Relaxed structures: Hf3PtS2Se6

A uniaxial stress strained Hf3PtS2Se6 along [010]. Positive strain is tensile. Indices refer to the conventional cell of the ordered crystal (P2/m). The atoms and the rest of the lattice relaxed, so that the only stress is the imposed one.

Hf3PtS2Se6 (P2/m), relaxed in rev-vdW-DF2 (VASP):
{"group": "P2/m", "cell": {"a": 6.292, "b": 3.696, "c": 12.076, "beta": 90.72}, "sites": [["Hf", "1a", 0, 0, 0], ["Hf", "1c", 0, 0, 0.5], ["Hf", "1h", 0.5, 0.5, 0.5], ["Pt", "1e", 0.5, 0.5, 0], ["S", "2m", 0.3555, 0, 0.1075], ["Se", "2m", 0.338, 0, 0.6324], ["Se", "2n", 0.1617, 0.5, 0.3653], ["Se", "2n", 0.1714, 0.5, 0.8681]]}

Hf3PtS2Se6 (P2/m), relaxed in r2SCAN+D3(BJ) (VASP):
{"group": "P2/m", "cell": {"a": 6.312, "b": 3.694, "c": 12.146, "beta": 90.65}, "sites": [["Hf", "1a", 0, 0, 0], ["Hf", "1c", 0, 0, 0.5], ["Hf", "1h", 0.5, 0.5, 0.5], ["Pt", "1e", 0.5, 0.5, 0], ["S", "2m", 0.3549, 0, 0.1051], ["Se", "2m", 0.3372, 0, 0.6296], ["Se", "2n", 0.1626, 0.5, 0.3684], ["Se", "2n", 0.1735, 0.5, 0.8715]]}

Hf3PtS2Se6 (P2/m), -1% uniaxial strain along [010], relaxed in HSE06+D3 (VASP):
{"group": "P2/m", "cell": {"a": 6.312, "b": 3.644, "c": 12.398, "beta": 91.13}, "sites": [["Hf", "1a", 0, 0, 0], ["Hf", "1c", 0, 0, 0.5], ["Hf", "1h", 0.5, 0.5, 0.5], ["Pt", "1e", 0.5, 0.5, 0], ["S", "2m", 0.3567, 0, 0.1025], ["Se", "2m", 0.3383, 0, 0.6281], ["Se", "2n", 0.1616, 0.5, 0.3707], ["Se", "2n", 0.1748, 0.5, 0.874]]}

Hf3PtS2Se6 (P2/m), -1% uniaxial strain along [010], relaxed in rev-vdW-DF2 (VASP):
{"group": "P2/m", "cell": {"a": 6.306, "b": 3.659, "c": 12.1, "beta": 90.96}, "sites": [["Hf", "1a", 0, 0, 0], ["Hf", "1c", 0, 0, 0.5], ["Hf", "1h", 0.5, 0.5, 0.5], ["Pt", "1e", 0.5, 0.5, 0], ["S", "2m", 0.3551, 0, 0.108], ["Se", "2m", 0.338, 0, 0.6327], ["Se", "2n", 0.1618, 0.5, 0.3651], ["Se", "2n", 0.1715, 0.5, 0.8679]]}

Hf3PtS2Se6 (P2/m), -1% uniaxial strain along [010], relaxed in r2SCAN+D3(BJ) (VASP):
{"group": "P2/m", "cell": {"a": 6.325, "b": 3.657, "c": 12.17, "beta": 90.88}, "sites": [["Hf", "1a", 0, 0, 0], ["Hf", "1c", 0, 0, 0.5], ["Hf", "1h", 0.5, 0.5, 0.5], ["Pt", "1e", 0.5, 0.5, 0], ["S", "2m", 0.3546, 0, 0.1055], ["Se", "2m", 0.3372, 0, 0.6299], ["Se", "2n", 0.1626, 0.5, 0.3682], ["Se", "2n", 0.1737, 0.5, 0.8713]]}

Hf3PtS2Se6 (P2/m), -0.5% uniaxial strain along [010], relaxed in HSE06+D3 (VASP):
{"group": "P2/m", "cell": {"a": 6.306, "b": 3.662, "c": 12.387, "beta": 91.03}, "sites": [["Hf", "1a", 0, 0, 0], ["Hf", "1c", 0, 0, 0.5], ["Hf", "1h", 0.5, 0.5, 0.5], ["Pt", "1e", 0.5, 0.5, 0], ["S", "2m", 0.357, 0, 0.1023], ["Se", "2m", 0.3383, 0, 0.628], ["Se", "2n", 0.1616, 0.5, 0.3708], ["Se", "2n", 0.1746, 0.5, 0.8741]]}

Hf3PtS2Se6 (P2/m), -0.5% uniaxial strain along [010], relaxed in rev-vdW-DF2 (VASP):
{"group": "P2/m", "cell": {"a": 6.299, "b": 3.678, "c": 12.088, "beta": 90.84}, "sites": [["Hf", "1a", 0, 0, 0], ["Hf", "1c", 0, 0, 0.5], ["Hf", "1h", 0.5, 0.5, 0.5], ["Pt", "1e", 0.5, 0.5, 0], ["S", "2m", 0.3553, 0, 0.1078], ["Se", "2m", 0.338, 0, 0.6325], ["Se", "2n", 0.1617, 0.5, 0.3652], ["Se", "2n", 0.1714, 0.5, 0.868]]}

Hf3PtS2Se6 (P2/m), -0.5% uniaxial strain along [010], relaxed in r2SCAN+D3(BJ) (VASP):
{"group": "P2/m", "cell": {"a": 6.318, "b": 3.675, "c": 12.157, "beta": 90.77}, "sites": [["Hf", "1a", 0, 0, 0], ["Hf", "1c", 0, 0, 0.5], ["Hf", "1h", 0.5, 0.5, 0.5], ["Pt", "1e", 0.5, 0.5, 0], ["S", "2m", 0.3548, 0, 0.1053], ["Se", "2m", 0.3372, 0, 0.6298], ["Se", "2n", 0.1626, 0.5, 0.3683], ["Se", "2n", 0.1736, 0.5, 0.8714]]}

Hf3PtS2Se6 (P2/m), +0.5% uniaxial strain along [010], relaxed in HSE06+D3 (VASP):
{"group": "P2/m", "cell": {"a": 6.294, "b": 3.699, "c": 12.366, "beta": 90.82}, "sites": [["Hf", "1a", 0, 0, 0], ["Hf", "1c", 0, 0, 0.5], ["Hf", "1h", 0.5, 0.5, 0.5], ["Pt", "1e", 0.5, 0.5, 0], ["S", "2m", 0.3574, 0, 0.1018], ["Se", "2m", 0.3383, 0, 0.6277], ["Se", "2n", 0.1615, 0.5, 0.3711], ["Se", "2n", 0.1744, 0.5, 0.8743]]}

Hf3PtS2Se6 (P2/m), +0.5% uniaxial strain along [010], relaxed in rev-vdW-DF2 (VASP):
{"group": "P2/m", "cell": {"a": 6.286, "b": 3.715, "c": 12.063, "beta": 90.6}, "sites": [["Hf", "1a", 0, 0, 0], ["Hf", "1c", 0, 0, 0.5], ["Hf", "1h", 0.5, 0.5, 0.5], ["Pt", "1e", 0.5, 0.5, 0], ["S", "2m", 0.3557, 0, 0.1073], ["Se", "2m", 0.338, 0, 0.6322], ["Se", "2n", 0.1618, 0.5, 0.3654], ["Se", "2n", 0.1713, 0.5, 0.8682]]}

Hf3PtS2Se6 (P2/m), +0.5% uniaxial strain along [010], relaxed in r2SCAN+D3(BJ) (VASP):
{"group": "P2/m", "cell": {"a": 6.305, "b": 3.712, "c": 12.134, "beta": 90.53}, "sites": [["Hf", "1a", 0, 0, 0], ["Hf", "1c", 0, 0, 0.5], ["Hf", "1h", 0.5, 0.5, 0.5], ["Pt", "1e", 0.5, 0.5, 0], ["S", "2m", 0.3551, 0, 0.1049], ["Se", "2m", 0.3372, 0, 0.6295], ["Se", "2n", 0.1626, 0.5, 0.3686], ["Se", "2n", 0.1735, 0.5, 0.8716]]}

Hf3PtS2Se6 (P2/m), +1% uniaxial strain along [010], relaxed in HSE06+D3 (VASP):
{"group": "P2/m", "cell": {"a": 6.288, "b": 3.718, "c": 12.346, "beta": 90.69}, "sites": [["Hf", "1a", 0, 0, 0], ["Hf", "1c", 0, 0, 0.5], ["Hf", "1h", 0.5, 0.5, 0.5], ["Pt", "1e", 0.5, 0.5, 0], ["S", "2m", 0.3575, 0, 0.1016], ["Se", "2m", 0.3383, 0, 0.6276], ["Se", "2n", 0.1616, 0.5, 0.3712], ["Se", "2n", 0.1743, 0.5, 0.8744]]}

Hf3PtS2Se6 (P2/m), +1% uniaxial strain along [010], relaxed in rev-vdW-DF2 (VASP):
{"group": "P2/m", "cell": {"a": 6.279, "b": 3.733, "c": 12.051, "beta": 90.48}, "sites": [["Hf", "1a", 0, 0, 0], ["Hf", "1c", 0, 0, 0.5], ["Hf", "1h", 0.5, 0.5, 0.5], ["Pt", "1e", 0.5, 0.5, 0], ["S", "2m", 0.3558, 0, 0.1071], ["Se", "2m", 0.3379, 0, 0.6321], ["Se", "2n", 0.1618, 0.5, 0.3655], ["Se", "2n", 0.1712, 0.5, 0.8683]]}

Hf3PtS2Se6 (P2/m), +1% uniaxial strain along [010], relaxed in r2SCAN+D3(BJ) (VASP):
{"group": "P2/m", "cell": {"a": 6.299, "b": 3.731, "c": 12.122, "beta": 90.41}, "sites": [["Hf", "1a", 0, 0, 0], ["Hf", "1c", 0, 0, 0.5], ["Hf", "1h", 0.5, 0.5, 0.5], ["Pt", "1e", 0.5, 0.5, 0], ["S", "2m", 0.3552, 0, 0.1047], ["Se", "2m", 0.3371, 0, 0.6294], ["Se", "2n", 0.1627, 0.5, 0.3687], ["Se", "2n", 0.1734, 0.5, 0.8717]]}

Hf3PtS2Se6 (P2/m), +1% uniaxial strain along [010], other dimensions held, relaxed in HSE06+D3 (VASP):
{"group": "P2/m", "cell": {"a": 6.3, "b": 3.718, "c": 12.38, "beta": 90.96}, "sites": [["Hf", "1a", 0, 0, 0], ["Hf", "1c", 0, 0, 0.5], ["Hf", "1h", 0.5, 0.5, 0.5], ["Pt", "1e", 0.5, 0.5, 0], ["S", "2m", 0.3582, 0, 0.1012], ["Se", "2m", 0.3392, 0, 0.6272], ["Se", "2n", 0.1606, 0.5, 0.3716], ["Se", "2n", 0.1735, 0.5, 0.8748]]}

Hf3PtS2Se6 (P2/m), +1% uniaxial strain along [010], other dimensions held, relaxed in rev-vdW-DF2 (VASP):
{"group": "P2/m", "cell": {"a": 6.292, "b": 3.733, "c": 12.076, "beta": 90.72}, "sites": [["Hf", "1a", 0, 0, 0], ["Hf", "1c", 0, 0, 0.5], ["Hf", "1h", 0.5, 0.5, 0.5], ["Pt", "1e", 0.5, 0.5, 0], ["S", "2m", 0.3564, 0, 0.1067], ["Se", "2m", 0.3388, 0, 0.6318], ["Se", "2n", 0.1609, 0.5, 0.3659], ["Se", "2n", 0.1705, 0.5, 0.8687]]}

Hf3PtS2Se6 (P2/m), +1% uniaxial strain along [010], other dimensions held, relaxed in r2SCAN+D3(BJ) (VASP):
{"group": "P2/m", "cell": {"a": 6.312, "b": 3.731, "c": 12.146, "beta": 90.66}, "sites": [["Hf", "1a", 0, 0, 0], ["Hf", "1c", 0, 0, 0.5], ["Hf", "1h", 0.5, 0.5, 0.5], ["Pt", "1e", 0.5, 0.5, 0], ["S", "2m", 0.3559, 0, 0.1043], ["Se", "2m", 0.338, 0, 0.6291], ["Se", "2n", 0.1618, 0.5, 0.3691], ["Se", "2n", 0.1726, 0.5, 0.8721]]}
